Relaxed structures: In4Ga4As3Sb5

In In4Ga4As3Sb5, one As atom in 6 (site 2 of 2) was replaced by P, S or Se. All runs used one cell of 32 atoms, in which the atoms and the lattice relaxed.

In4Ga4As3Sb5 (P1), relaxed in r2SCAN (our DFT code):
32
Lattice="8.7282 -4.346 0.001 0.0032 8.6971 6.2146 -0.0018 -8.697 6.2146" pbc="T T T"
Ga 4.241 -2.17 0.079
As 2.146 -2.22 1.433
Sb 6.569 -2.112 1.44
In 2.16 0.001 2.898
In 2.103 -4.348 3.046
In 6.565 -4.347 3.115
In 6.652 0.002 3.289
Sb 4.279 -8.696 4.76
As 0.089 -4.349 4.785
Sb 4.311 -4.347 4.772
Sb 0.075 0 4.766
Sb 4.282 0.001 4.76
As 0.091 4.348 4.785
Sb 4.313 4.35 4.772
Ga 0.111 -6.425 6.195
Ga 0.112 -2.272 6.195
Ga 0.113 2.272 6.195
Ga 0.115 6.425 6.195
Ga 4.24 -6.524 6.292
Ga 4.242 -2.17 6.293
Ga 4.243 2.173 6.292
As 2.145 -6.476 7.647
As 2.147 -2.22 7.648
As 2.148 2.221 7.647
Sb 6.569 -6.581 7.654
Sb 6.57 -2.112 7.655
Sb 6.571 2.116 7.654
In 2.161 0.001 9.113
In 2.103 -4.348 9.261
In 6.566 -4.347 9.329
In 6.653 0.002 9.504
Sb 0.075 0 10.98

In4Ga4As3Sb5 (P1), relaxed in PBEsol (our DFT code):
32
Lattice="8.6931 -4.3257 0.001 0.0048 8.6596 6.1842 -0.0032 -8.6594 6.184" pbc="T T T"
Ga 4.224 -2.16 0.079
As 2.136 -2.211 1.428
Sb 6.541 -2.097 1.431
In 2.15 0.001 2.882
In 2.097 -4.329 3.035
In 6.544 -4.327 3.094
In 6.625 0.003 3.278
Sb 4.256 -8.658 4.734
Sb 4.3 -4.327 4.747
Sb 0.075 0 4.744
Sb 4.26 0.002 4.734
Sb 4.304 4.333 4.747
As 0.089 -4.33 4.76
As 0.093 4.33 4.76
Ga 0.107 -6.397 6.165
Ga 0.109 -2.263 6.165
Ga 0.111 2.262 6.165
Ga 0.113 6.396 6.165
Ga 4.223 -6.495 6.262
Ga 4.225 -2.159 6.263
Ga 4.227 2.165 6.262
Sb 6.54 -6.557 7.614
As 2.135 -6.446 7.612
As 2.137 -2.211 7.612
Sb 6.542 -2.097 7.615
Sb 6.544 2.103 7.614
As 2.139 2.214 7.612
In 2.15 0.001 9.066
In 2.098 -4.329 9.219
In 6.544 -4.327 9.278
In 6.625 0.003 9.462
Sb 0.076 0 10.928

In4Ga4As3Sb5 (P1), relaxed in r2SCAN+D3(BJ)+SOC (our DFT code):
32
Lattice="8.6704 -4.3292 0.0005 0.0022 8.6621 6.1799 -0.0015 -8.6621 6.1799" pbc="T T T"
Ga 4.213 -2.162 0.077
As 2.13 -2.212 1.428
Sb 6.526 -2.103 1.433
In 2.145 0.001 2.877
In 2.09 -4.331 3.028
In 6.524 -4.33 3.09
In 6.607 0.002 3.269
Sb 4.247 -8.661 4.736
Sb 4.285 -4.33 4.748
Sb 0.076 0 4.744
Sb 4.249 0.001 4.736
Sb 4.287 4.332 4.748
As 0.09 -4.331 4.761
As 0.092 4.331 4.761
Ga 0.109 -6.399 6.158
Ga 0.11 -2.264 6.158
Ga 0.111 2.263 6.158
Ga 0.112 6.398 6.158
Ga 4.212 -6.498 6.256
Ga 4.213 -2.162 6.257
Ga 4.214 2.164 6.256
Sb 6.525 -6.556 7.612
As 2.13 -6.449 7.607
As 2.131 -2.212 7.607
Sb 6.526 -2.103 7.613
Sb 6.527 2.106 7.612
As 2.131 2.213 7.607
In 2.145 0.001 9.057
In 2.09 -4.331 9.208
In 6.524 -4.33 9.27
In 6.608 0.002 9.449
Sb 0.076 0 10.923

In4Ga4As3Sb5 (P1), relaxed in HSE06 (our DFT code):
32
Lattice="8.7039 -4.3629 0.0029 0.0036 8.729 6.1835 0.0004 -8.7291 6.1836" pbc="T T T"
Ga 4.236 -2.18 0.068
As 2.144 -2.226 1.436
Sb 6.554 -2.125 1.447
In 2.15 0 2.888
In 2.099 -4.364 3.033
In 6.546 -4.363 3.089
In 6.627 0.002 3.258
Sb 4.268 -8.729 4.737
Sb 4.301 -4.365 4.749
Sb 0.069 0.001 4.743
Sb 4.269 0 4.737
Sb 4.303 4.364 4.749
As 0.083 -4.364 4.76
As 0.084 4.365 4.759
Ga 0.111 -6.451 6.163
Ga 0.112 -2.277 6.163
Ga 0.113 2.278 6.163
Ga 0.113 6.452 6.163
Ga 4.238 -6.55 6.251
Ga 4.238 -2.18 6.251
Ga 4.239 2.179 6.251
Sb 6.555 -6.601 7.631
As 2.146 -6.503 7.62
As 2.146 -2.226 7.62
Sb 6.556 -2.125 7.631
Sb 6.557 2.128 7.631
As 2.147 2.226 7.62
In 2.152 0 9.071
In 2.101 -4.364 9.216
In 6.549 -4.363 9.273
In 6.629 0.002 9.441
Sb 0.071 0.001 10.926

In4Ga4As3Sb5 (P1), relaxed in HISS (our DFT code):
32
Lattice="8.6495 -4.3342 0.0008 -0.001 8.6652 6.154 0.0022 -8.6653 6.1542" pbc="T T T"
Ga 4.206 -2.163 0.069
As 2.128 -2.21 1.427
Sb 6.51 -2.119 1.437
In 2.143 -0.001 2.873
In 2.085 -4.333 3.015
In 6.507 -4.336 3.085
In 6.588 -0.003 3.237
Sb 4.249 -8.664 4.714
As 0.084 -4.333 4.735
Sb 4.27 -4.332 4.726
Sb 0.076 0 4.72
Sb 4.248 0.001 4.714
As 0.082 4.333 4.735
Sb 4.269 4.333 4.726
Ga 0.109 -6.403 6.133
Ga 0.108 -2.262 6.133
Ga 0.107 2.262 6.133
Ga 0.107 6.404 6.133
Ga 4.207 -6.5 6.224
Ga 4.206 -2.163 6.223
Ga 4.206 2.165 6.224
Sb 6.511 -6.552 7.591
As 2.129 -6.457 7.582
As 2.128 -2.21 7.582
Sb 6.51 -2.119 7.591
Sb 6.509 2.113 7.591
As 2.127 2.209 7.582
In 2.144 -0.001 9.027
In 2.086 -4.333 9.169
In 6.508 -4.336 9.239
In 6.588 -0.003 9.391
Sb 0.077 0 10.874

In4Ga4As3Sb5 (P1), relaxed in LDA (CP2K):
32
Lattice="8.6294 -4.2897 0.0011 0.005 8.5877 6.1388 -0.0033 -8.5876 6.1385" pbc="T T T"
Ga 4.199 -2.142 0.076
As 2.122 -2.192 1.417
Sb 6.494 -2.083 1.422
In 2.137 0.001 2.868
In 2.081 -4.293 3.014
In 6.493 -4.291 3.077
In 6.575 0.004 3.248
Sb 4.23 -8.586 4.698
As 0.085 -4.294 4.725
Sb 4.266 -4.291 4.71
Sb 0.074 0 4.706
Sb 4.234 0.002 4.698
As 0.089 4.294 4.725
Sb 4.27 4.297 4.71
Ga 0.102 -6.349 6.121
Ga 0.104 -2.239 6.122
Ga 0.106 2.238 6.121
Ga 0.108 6.348 6.122
Ga 4.197 -6.441 6.213
Ga 4.199 -2.142 6.215
Ga 4.201 2.146 6.213
Sb 6.492 -6.498 7.56
As 2.121 -6.394 7.555
As 2.123 -2.192 7.556
Sb 6.494 -2.083 7.561
Sb 6.496 2.09 7.56
As 2.125 2.194 7.555
In 2.138 0.001 9.006
In 2.082 -4.293 9.153
In 6.494 -4.291 9.216
In 6.575 0.004 9.386
Sb 0.075 0 10.845

P substituting for As (site 2 of 2) in In4Ga4As3Sb5 (P1), 1 in 6, relaxed in r2SCAN (our DFT code):
32
Lattice="8.7109 -4.337 0.0015 0.0025 8.677 6.1992 -0.0004 -8.677 6.1993" pbc="T T T"
Ga 4.234 -2.159 0.083
As 2.131 -2.228 1.415
Sb 6.56 -2.097 1.45
In 2.157 -0.01 2.88
In 2.105 -4.341 3.042
In 6.567 -4.348 3.098
In 6.689 -0.002 3.324
Sb 4.259 -8.668 4.748
Sb 4.283 -0.008 4.742
As 0.09 -4.339 4.776
Sb 4.315 -4.344 4.763
Sb 0.084 0.018 4.757
P 0.091 4.339 4.776
Sb 4.303 4.347 4.758
Ga 0.113 2.328 6.138
Ga 0.113 6.349 6.139
Ga 0.11 -6.418 6.185
Ga 0.112 -2.26 6.185
Ga 4.23 -6.508 6.295
Ga 4.231 -2.171 6.284
Ga 4.235 2.167 6.269
As 2.133 -6.452 7.646
As 2.136 -2.223 7.642
Sb 6.565 -2.094 7.622
Sb 6.565 2.097 7.619
As 2.135 2.228 7.61
Sb 6.561 -6.58 7.651
In 2.143 0.011 9.079
In 2.057 -4.335 9.284
In 6.554 -4.328 9.293
In 6.635 0.004 9.487
Sb 0.069 -0.018 10.955

P substituting for As (site 2 of 2) in In4Ga4As3Sb5 (P1), 1 in 6, relaxed in PBEsol (our DFT code):
32
Lattice="8.6749 -4.3154 0.002 0.0046 8.6371 6.1687 -0.0016 -8.6369 6.1685" pbc="T T T"
Ga 4.216 -2.147 0.084
As 2.12 -2.221 1.41
Sb 6.531 -2.078 1.442
In 2.146 -0.01 2.862
In 2.101 -4.321 3.032
In 6.547 -4.328 3.074
In 6.662 0 3.317
Sb 4.233 -8.626 4.722
Sb 4.308 -4.323 4.736
Sb 0.085 0.019 4.737
Sb 4.26 -0.008 4.716
Sb 4.296 4.329 4.732
As 0.092 -4.319 4.752
P 0.094 4.319 4.751
Ga 0.111 2.321 6.107
Ga 0.112 6.316 6.108
Ga 0.106 -6.389 6.155
Ga 0.109 -2.25 6.155
Ga 4.219 2.158 6.238
Ga 4.211 -6.477 6.266
Ga 4.214 -2.16 6.255
Sb 6.532 -6.557 7.612
As 2.122 -6.418 7.612
As 2.126 -2.216 7.608
Sb 6.538 -2.075 7.583
Sb 6.538 2.081 7.578
As 2.126 2.222 7.573
In 2.13 0.012 9.03
In 2.051 -4.315 9.245
In 6.533 -4.306 9.239
In 6.607 0.006 9.45
Sb 0.069 -0.02 10.904

P substituting for As (site 2 of 2) in In4Ga4As3Sb5 (P1), 1 in 6, relaxed in r2SCAN+D3(BJ)+SOC (our DFT code):
32
Lattice="8.6539 -4.3185 0.0011 0.0022 8.6397 6.1624 -0.0005 -8.6396 6.1623" pbc="T T T"
Ga 4.206 -2.15 0.081
As 2.115 -2.22 1.409
Sb 6.516 -2.087 1.442
In 2.142 -0.01 2.858
In 2.093 -4.323 3.024
In 6.527 -4.329 3.073
In 6.645 -0.001 3.303
Sb 4.227 -8.63 4.722
Sb 4.29 -4.325 4.736
Sb 0.085 0.018 4.734
Sb 4.251 -0.008 4.715
Sb 4.278 4.329 4.731
As 0.092 -4.32 4.75
P 0.091 4.32 4.75
Ga 0.108 -6.39 6.146
Ga 0.109 -2.251 6.146
Ga 0.111 2.319 6.1
Ga 0.11 6.32 6.101
Ga 4.203 -2.161 6.246
Ga 4.207 2.157 6.23
Ga 4.201 -6.481 6.257
Sb 6.518 -6.553 7.606
As 2.117 -6.422 7.603
As 2.12 -2.215 7.599
Sb 6.522 -2.084 7.578
Sb 6.522 2.088 7.574
As 2.119 2.22 7.566
In 2.127 0.011 9.019
In 2.044 -4.317 9.228
In 6.514 -4.309 9.232
In 6.591 0.004 9.429
Sb 0.071 -0.019 10.895

P substituting for As (site 2 of 2) in In4Ga4As3Sb5 (P1), 1 in 6, relaxed in HSE06 (our DFT code):
32
Lattice="8.6853 -4.3536 0.0017 0.0014 8.7078 6.1743 0.0009 -8.7078 6.1744" pbc="T T T"
Ga 4.226 -2.168 0.072
As 2.127 -2.235 1.42
Sb 6.542 -2.109 1.456
In 2.147 -0.01 2.871
In 2.102 -4.357 3.031
In 6.549 -4.362 3.073
In 6.665 -0.002 3.296
Sb 4.246 -8.7 4.73
Sb 4.306 -4.361 4.744
Sb 0.08 0.019 4.74
Sb 4.27 -0.008 4.724
Sb 4.293 4.361 4.739
As 0.086 -4.354 4.755
P 0.087 4.354 4.754
Ga 0.109 2.335 6.113
Ga 0.108 6.374 6.113
Ga 0.108 -6.442 6.159
Ga 0.108 -2.266 6.158
Ga 4.223 -2.18 6.248
Ga 4.227 2.173 6.235
Ga 4.223 -6.533 6.259
Sb 6.543 -6.6 7.634
As 2.13 -6.477 7.626
As 2.132 -2.229 7.621
Sb 6.547 -2.107 7.605
Sb 6.546 2.109 7.602
As 2.13 2.234 7.589
In 2.132 0.01 9.044
In 2.054 -4.351 9.248
In 6.537 -4.345 9.245
In 6.609 0.003 9.434
Sb 0.066 -0.019 10.914

P substituting for As (site 2 of 2) in In4Ga4As3Sb5 (P1), 1 in 6, relaxed in HISS (our DFT code):
32
Lattice="8.6306 -4.3218 0.0014 0.0008 8.6432 6.1374 0.0012 -8.6432 6.1374" pbc="T T T"
Ga 4.199 -2.153 0.074
As 2.113 -2.217 1.41
Sb 6.501 -2.097 1.446
In 2.137 -0.01 2.856
In 2.087 -4.324 3.011
In 6.505 -4.33 3.062
In 6.623 -0.002 3.275
Sb 4.223 -8.636 4.701
As 0.085 -4.322 4.724
Sb 4.274 -4.328 4.715
Sb 0.08 0.018 4.71
Sb 4.245 -0.008 4.695
P 0.085 4.322 4.724
Sb 4.261 4.328 4.71
Ga 0.108 -6.394 6.121
Ga 0.108 -2.25 6.121
Ga 0.108 2.317 6.076
Ga 0.108 6.327 6.076
Ga 4.196 -6.485 6.225
Ga 4.196 -2.164 6.213
Ga 4.199 2.157 6.2
As 2.116 2.216 7.543
Sb 6.503 -6.548 7.586
As 2.116 -6.431 7.579
As 2.117 -2.212 7.574
Sb 6.506 -2.094 7.558
Sb 6.505 2.096 7.555
In 2.123 0.01 8.992
In 2.039 -4.319 9.189
In 6.494 -4.313 9.197
In 6.569 0.002 9.376
Sb 0.068 -0.018 10.846

P substituting for As (site 2 of 2) in In4Ga4As3Sb5 (P1), 1 in 6, relaxed in LDA (CP2K):
32
Lattice="8.6098 -4.2803 0.0018 0.0046 8.5671 6.1229 -0.0019 -8.567 6.1227" pbc="T T T"
Ga 4.19 -2.13 0.08
As 2.106 -2.202 1.399
Sb 6.483 -2.067 1.433
In 2.132 -0.01 2.848
In 2.083 -4.286 3.011
In 6.494 -4.292 3.057
In 6.609 -0.001 3.284
Sb 4.206 -8.556 4.687
As 0.088 -4.284 4.717
Sb 4.271 -4.289 4.7
Sb 0.083 0.019 4.698
Sb 4.233 -0.008 4.679
P 0.089 4.283 4.715
Sb 4.259 4.294 4.696
Ga 0.101 -6.343 6.11
Ga 0.104 -2.226 6.111
Ga 0.107 2.297 6.063
Ga 0.107 6.269 6.063
Ga 4.186 -6.425 6.219
Ga 4.188 -2.142 6.205
Ga 4.193 2.14 6.189
Sb 6.489 -2.062 7.528
Sb 6.489 2.069 7.523
As 2.112 2.202 7.516
Sb 6.484 -6.498 7.558
As 2.107 -6.368 7.555
As 2.112 -2.196 7.55
In 2.117 0.012 8.971
In 2.033 -4.279 9.175
In 6.48 -4.27 9.176
In 6.556 0.006 9.372
Sb 0.067 -0.02 10.82

S substituting for As (site 2 of 2) in In4Ga4As3Sb5 (P1), 1 in 6, relaxed in r2SCAN (our DFT code):
32
Lattice="8.7007 -4.3803 -0.001 0.0027 8.7671 6.2023 -0.0039 -8.7668 6.202" pbc="T T T"
Ga 4.231 -2.161 0.074
As 2.14 -2.262 1.424
Sb 6.569 -2.142 1.454
In 2.182 -0.016 2.864
In 2.098 -4.386 3.046
In 6.562 -4.398 3.089
In 6.636 -0.002 3.266
Sb 0.103 -0.001 4.741
Sb 4.24 -8.748 4.757
As 0.091 -4.384 4.785
Sb 4.312 -4.396 4.767
Sb 4.28 -0.015 4.771
S 0.094 4.383 4.797
Sb 4.284 4.401 4.789
Ga 0.108 -6.48 6.172
Ga 0.109 -2.288 6.173
Ga 0.099 2.261 6.192
Ga 0.103 6.506 6.191
Ga 4.225 -6.574 6.29
Ga 4.221 -2.212 6.275
Ga 4.226 2.189 6.259
As 2.12 -6.535 7.65
As 2.121 -2.228 7.644
Sb 6.536 -2.105 7.647
Sb 6.541 2.111 7.641
As 2.138 2.265 7.62
Sb 6.564 -6.625 7.659
In 2.14 0.02 9.068
In 2.116 -4.379 9.223
In 6.518 -4.367 9.286
In 6.624 0.006 9.497
Sb 0.058 0 10.94

S substituting for As (site 2 of 2) in In4Ga4As3Sb5 (P1), 1 in 6, relaxed in PBEsol (our DFT code):
32
Lattice="8.6617 -4.3606 -0.0008 0.0045 8.7312 6.1708 -0.0055 -8.7309 6.1703" pbc="T T T"
Ga 4.214 -2.147 0.075
As 2.129 -2.258 1.418
Sb 6.539 -2.127 1.447
In 2.172 -0.018 2.842
In 2.095 -4.368 3.036
In 6.543 -4.383 3.064
In 6.609 -0.002 3.26
Sb 4.208 -8.708 4.731
Sb 4.305 -4.38 4.74
Sb 0.109 0.002 4.719
Sb 4.255 -0.017 4.746
As 0.093 -4.366 4.761
S 0.097 4.366 4.774
Sb 4.277 4.387 4.765
Ga 0.104 -6.455 6.14
Ga 0.105 -2.278 6.141
Ga 4.201 -2.205 6.245
Ga 4.209 2.181 6.225
Ga 0.096 2.264 6.154
Ga 0.101 6.468 6.153
Ga 4.204 -6.546 6.262
Sb 6.532 -6.603 7.62
As 2.107 -6.504 7.616
As 2.108 -2.221 7.609
Sb 6.504 -2.085 7.607
Sb 6.511 2.094 7.6
As 2.128 2.262 7.582
In 2.123 0.024 9.014
In 2.105 -4.359 9.188
In 6.492 -4.346 9.228
In 6.592 0.008 9.459
Sb 0.056 -0.002 10.886

S substituting for As (site 2 of 2) in In4Ga4As3Sb5 (P1), 1 in 6, relaxed in r2SCAN+D3(BJ)+SOC (our DFT code):
32
Lattice="8.6562 -4.3547 -0.0006 0.0027 8.7153 6.1694 -0.0034 -8.7151 6.1691" pbc="T T T"
Ga 4.21 -2.147 0.076
As 2.128 -2.25 1.416
Sb 6.535 -2.127 1.445
In 2.171 -0.018 2.847
In 2.089 -4.36 3.031
In 6.53 -4.374 3.072
In 6.606 -0.002 3.254
Sb 4.216 -8.696 4.731
Sb 4.292 -4.371 4.742
Sb 0.104 0.001 4.717
Sb 4.257 -0.016 4.745
As 0.093 -4.358 4.76
S 0.097 4.357 4.774
Sb 4.262 4.376 4.763
Ga 0.108 -6.443 6.138
Ga 0.108 -2.274 6.139
Ga 4.199 -2.2 6.244
Ga 4.204 2.176 6.227
Ga 0.098 2.252 6.156
Ga 0.102 6.464 6.155
Ga 4.203 -6.536 6.261
Sb 6.531 -6.588 7.617
As 2.108 -6.495 7.61
As 2.108 -2.216 7.604
Sb 6.503 -2.09 7.604
Sb 6.508 2.096 7.598
As 2.126 2.253 7.579
In 2.129 0.021 9.018
In 2.103 -4.353 9.177
In 6.485 -4.341 9.236
In 6.59 0.007 9.451
Sb 0.059 -0.001 10.883

S substituting for As (site 2 of 2) in In4Ga4As3Sb5 (P1), 1 in 6, relaxed in HSE06 (our DFT code):
32
Lattice="8.7098 -4.3844 -0.0031 -0.0016 8.7698 6.2003 -0.0033 -8.7708 6.2017" pbc="T T T"
Ga 4.244 -2.166 0.078
As 2.149 -2.255 1.429
Sb 6.581 -2.15 1.454
In 2.183 -0.017 2.881
In 2.103 -4.387 3.047
In 6.565 -4.401 3.092
In 6.644 -0.002 3.249
Sb 0.094 -0.008 4.74
Sb 4.257 -8.759 4.753
As 0.084 -4.386 4.773
Sb 4.315 -4.397 4.765
Sb 4.297 -0.012 4.764
S 0.083 4.385 4.777
Sb 4.282 4.396 4.783
Ga 0.11 -6.481 6.168
Ga 0.103 -2.291 6.167
Ga 0.091 2.26 6.181
Ga 0.101 6.511 6.181
Ga 4.233 -6.581 6.288
Ga 4.221 -2.211 6.276
Ga 4.229 2.187 6.266
As 2.117 -2.228 7.648
Sb 6.536 -2.117 7.644
Sb 6.545 2.119 7.64
As 2.136 2.255 7.625
Sb 6.569 -6.622 7.657
As 2.127 -6.544 7.651
In 2.139 0.017 9.084
In 2.108 -4.384 9.226
In 6.52 -4.369 9.289
In 6.623 0.003 9.477
Sb 0.052 0.007 10.939

S substituting for As (site 2 of 2) in In4Ga4As3Sb5 (P1), 1 in 6, relaxed in LDA (CP2K):
32
Lattice="8.5943 -4.3237 -0.001 0.0046 8.6577 6.1236 -0.0058 -8.6574 6.1232" pbc="T T T"
Ga 4.188 -2.13 0.072
As 2.115 -2.237 1.407
Sb 6.489 -2.111 1.437
In 2.157 -0.018 2.829
In 2.077 -4.331 3.014
In 6.489 -4.345 3.043
In 6.558 -0.001 3.23
Sb 4.181 -8.635 4.694
As 0.088 -4.329 4.725
Sb 4.269 -4.342 4.703
Sb 0.104 0.003 4.681
Sb 4.227 -0.016 4.709
S 0.091 4.328 4.739
Sb 4.24 4.35 4.727
Ga 0.099 -6.407 6.094
Ga 0.1 -2.254 6.095
Ga 0.092 2.243 6.106
Ga 0.098 6.415 6.105
Ga 4.178 -6.491 6.211
Ga 4.175 -2.186 6.195
Ga 4.182 2.163 6.175
Sb 6.455 -2.072 7.55
Sb 6.462 2.081 7.543
As 2.114 2.241 7.523
As 2.093 -6.451 7.557
Sb 6.481 -6.545 7.564
As 2.093 -2.2 7.55
In 2.108 0.023 8.954
In 2.082 -4.323 9.12
In 6.438 -4.31 9.16
In 6.538 0.009 9.378
Sb 0.053 -0.004 10.8

Se substituting for As (site 2 of 2) in In4Ga4As3Sb5 (P1), 1 in 6, relaxed in r2SCAN (our DFT code):
32
Lattice="8.7227 -4.3935 -0.0015 0.0016 8.7924 6.2198 -0.0038 -8.7923 6.2197" pbc="T T T"
Ga 4.239 -2.174 0.068
As 2.155 -2.25 1.445
Sb 6.578 -2.163 1.442
In 2.185 -0.003 2.887
In 2.095 -4.395 3.048
In 6.56 -4.4 3.112
In 6.586 0.001 3.216
Sb 4.269 -8.783 4.771
As 0.09 -4.396 4.796
Sb 4.305 -4.402 4.778
Sb 0.092 -0.023 4.752
Sb 4.281 -0.007 4.79
Se 0.093 4.396 4.804
Sb 4.296 4.406 4.804
Ga 0.11 -6.489 6.185
Ga 0.111 -2.304 6.186
Ga 4.238 -6.593 6.287
Ga 4.236 -2.213 6.284
Ga 0.1 2.19 6.26
Ga 4.235 2.196 6.284
Ga 0.102 6.602 6.259
As 2.136 -6.564 7.652
Sb 6.573 -6.627 7.662
As 2.135 -2.226 7.651
Sb 6.544 -2.13 7.684
Sb 6.548 2.134 7.682
As 2.152 2.253 7.664
In 2.165 0.006 9.109
In 2.177 -4.395 9.194
In 6.537 -4.39 9.331
In 6.647 0.003 9.514
Sb 0.069 0.023 10.971

Se substituting for As (site 2 of 2) in In4Ga4As3Sb5 (P1), 1 in 6, relaxed in PBEsol (our DFT code):
32
Lattice="8.6843 -4.3738 -0.0016 0.0035 8.7568 6.1886 -0.0056 -8.7567 6.1883" pbc="T T T"
Ga 4.222 -2.161 0.069
As 2.146 -2.245 1.439
Sb 6.549 -2.149 1.434
In 2.176 -0.005 2.866
In 2.09 -4.377 3.037
In 6.539 -4.384 3.089
In 6.56 0.002 3.208
Sb 4.24 -8.744 4.745
Sb 0.095 -0.023 4.73
As 0.091 -4.378 4.772
Sb 4.296 -4.384 4.752
Sb 4.257 -0.008 4.766
Se 0.094 4.378 4.781
Sb 4.288 4.391 4.781
Ga 0.106 -6.464 6.154
Ga 0.107 -2.295 6.155
Ga 0.096 2.189 6.224
Ga 0.1 6.567 6.223
Ga 4.218 -6.565 6.258
Ga 4.216 -2.206 6.254
Ga 4.218 2.188 6.25
Sb 6.543 -6.603 7.623
As 2.124 -6.535 7.617
As 2.124 -2.218 7.616
Sb 6.513 -2.112 7.645
Sb 6.518 2.119 7.642
As 2.143 2.249 7.626
In 2.15 0.009 9.057
In 2.167 -4.376 9.157
In 6.51 -4.369 9.276
In 6.616 0.004 9.474
Sb 0.068 0.022 10.916

Se substituting for As (site 2 of 2) in In4Ga4As3Sb5 (P1), 1 in 6, relaxed in r2SCAN+D3(BJ)+SOC (our DFT code):
32
Lattice="8.6765 -4.3692 -0.0012 0.0016 8.7433 6.1865 -0.0032 -8.7432 6.1864" pbc="T T T"
Ga 4.217 -2.162 0.07
As 2.143 -2.24 1.437
Sb 6.544 -2.15 1.433
In 2.175 -0.005 2.869
In 2.084 -4.371 3.032
In 6.527 -4.377 3.095
In 6.554 0.001 3.203
Sb 4.244 -8.733 4.745
Sb 0.093 -0.022 4.727
As 0.092 -4.372 4.772
Sb 4.284 -4.378 4.752
Sb 4.257 -0.007 4.765
Se 0.095 4.371 4.781
Sb 4.274 4.382 4.779
Ga 0.11 -6.453 6.151
Ga 0.11 -2.291 6.152
Ga 0.099 2.181 6.224
Ga 0.102 6.562 6.223
Ga 4.215 -6.557 6.256
Ga 4.212 -2.202 6.253
Ga 4.212 2.184 6.251
Sb 6.539 -6.591 7.62
As 2.124 -6.527 7.612
As 2.122 -2.215 7.611
Sb 6.509 -2.116 7.641
Sb 6.514 2.119 7.639
As 2.14 2.242 7.622
In 2.165 -4.371 9.147
In 2.153 0.007 9.057
In 6.502 -4.365 9.28
In 6.612 0.003 9.467
Sb 0.07 0.022 10.913

Se substituting for As (site 2 of 2) in In4Ga4As3Sb5 (P1), 1 in 6, relaxed in HSE06 (our DFT code):
32
Lattice="8.7385 -4.3938 -0.0029 -0.0018 8.7882 6.2186 -0.0031 -8.7897 6.2207" pbc="T T T"
Ga 4.255 -2.178 0.072
As 2.166 -2.244 1.449
Sb 6.594 -2.169 1.441
In 2.189 -0.004 2.904
In 2.103 -4.393 3.053
In 6.569 -4.4 3.115
In 6.599 0 3.201
Sb 4.288 -8.786 4.766
As 0.083 -4.395 4.785
Sb 4.314 -4.399 4.775
Sb 0.084 -0.028 4.75
Sb 4.302 -0.004 4.782
Se 0.082 4.394 4.79
Sb 4.299 4.398 4.796
Ga 0.111 -6.486 6.184
Ga 0.106 -2.303 6.184
Ga 4.25 -6.595 6.287
Ga 4.24 -2.211 6.288
Ga 0.093 2.189 6.255
Ga 4.242 2.194 6.291
Ga 0.101 6.6 6.254
As 2.144 -6.568 7.654
Sb 6.584 -6.62 7.661
As 2.134 -2.224 7.655
Sb 6.549 -2.139 7.682
Sb 6.558 2.138 7.68
As 2.153 2.244 7.669
In 2.166 0.003 9.126
In 2.17 -4.397 9.2
In 6.544 -4.39 9.335
In 6.652 0 9.498
Sb 0.062 0.026 10.969

Se substituting for As (site 2 of 2) in In4Ga4As3Sb5 (P1), 1 in 6, relaxed in LDA (CP2K):
32
Lattice="8.6162 -4.3378 -0.0016 0.0035 8.6849 6.1407 -0.0057 -8.6848 6.1405" pbc="T T T"
Ga 4.195 -2.144 0.065
As 2.131 -2.225 1.428
Sb 6.497 -2.134 1.425
In 2.16 -0.005 2.852
In 2.073 -4.341 3.015
In 6.485 -4.347 3.067
In 6.507 0.002 3.179
Sb 4.211 -8.672 4.708
As 0.087 -4.343 4.735
Sb 4.26 -4.348 4.714
Sb 0.092 -0.021 4.691
Sb 4.227 -0.007 4.729
Se 0.09 4.342 4.745
Sb 4.252 4.355 4.742
Ga 0.101 -6.416 6.107
Ga 0.102 -2.271 6.108
Ga 4.191 -6.511 6.207
Ga 4.189 -2.187 6.203
Ga 0.093 2.17 6.175
Ga 4.191 2.171 6.2
Ga 0.097 6.514 6.174
As 2.109 -6.483 7.558
Sb 6.491 -6.547 7.566
As 2.109 -2.198 7.556
Sb 6.463 -2.098 7.587
Sb 6.468 2.104 7.584
As 2.128 2.229 7.567
In 2.135 0.009 8.994
In 2.146 -4.341 9.089
In 6.457 -4.334 9.206
In 6.561 0.004 9.393
Sb 0.064 0.02 10.83
